Relaxed structures: Zr2SiPb

A uniaxial stress strained Zr2SiPb along [010]. Positive strain is tensile. Indices refer to the conventional cell of the ordered crystal (Pmn21). The atoms and the rest of the lattice relaxed, so that the only stress is the imposed one.

Zr2SiPb (Pmn21), relaxed in PBEsol (VASP):
{"group": "Pmn2_1", "cell": {"a": 3.953, "b": 7.403, "c": 5.663}, "sites": [["Pb", "2a", 0, 0.6938, 0.6518], ["Si", "2a", 0, 0.1857, 0.83], ["Zr", "2a", 0, 0.0606, 0.377], ["Zr", "2a", 0, 0.6028, 0.1412]]}

Zr2SiPb (Pmn21), -1% uniaxial strain along [010], relaxed in PBEsol (VASP):
{"group": "Pmn2_1", "cell": {"a": 3.975, "b": 7.33, "c": 5.668}, "sites": [["Pb", "2a", 0, 0.6939, 0.6517], ["Si", "2a", 0, 0.1863, 0.8307], ["Zr", "2a", 0, 0.0615, 0.3766], ["Zr", "2a", 0, 0.6023, 0.1411]]}

Zr2SiPb (Pmn21), -2% uniaxial strain along [010], relaxed in PBEsol (VASP):
{"group": "Pmn2_1", "cell": {"a": 3.996, "b": 7.256, "c": 5.673}, "sites": [["Pb", "2a", 0, 0.6938, 0.6514], ["Si", "2a", 0, 0.1867, 0.8314], ["Zr", "2a", 0, 0.0626, 0.3763], ["Zr", "2a", 0, 0.6022, 0.1409]]}

Zr2SiPb (Pmn21), -3% uniaxial strain along [010], relaxed in PBEsol (VASP):
{"group": "Pmn2_1", "cell": {"a": 4.018, "b": 7.182, "c": 5.678}, "sites": [["Pb", "2a", 0, 0.6938, 0.6512], ["Si", "2a", 0, 0.187, 0.8321], ["Zr", "2a", 0, 0.0636, 0.376], ["Zr", "2a", 0, 0.602, 0.1407]]}

Zr2SiPb (Pmn21), -3% uniaxial strain along [010], other dimensions held, relaxed in PBEsol (VASP):
{"group": "Pmn2_1", "cell": {"a": 3.953, "b": 7.182, "c": 5.663}, "sites": [["Pb", "2a", 0, 0.6939, 0.6499], ["Si", "2a", 0, 0.1871, 0.8329], ["Zr", "2a", 0, 0.064, 0.3783], ["Zr", "2a", 0, 0.6025, 0.1388]]}
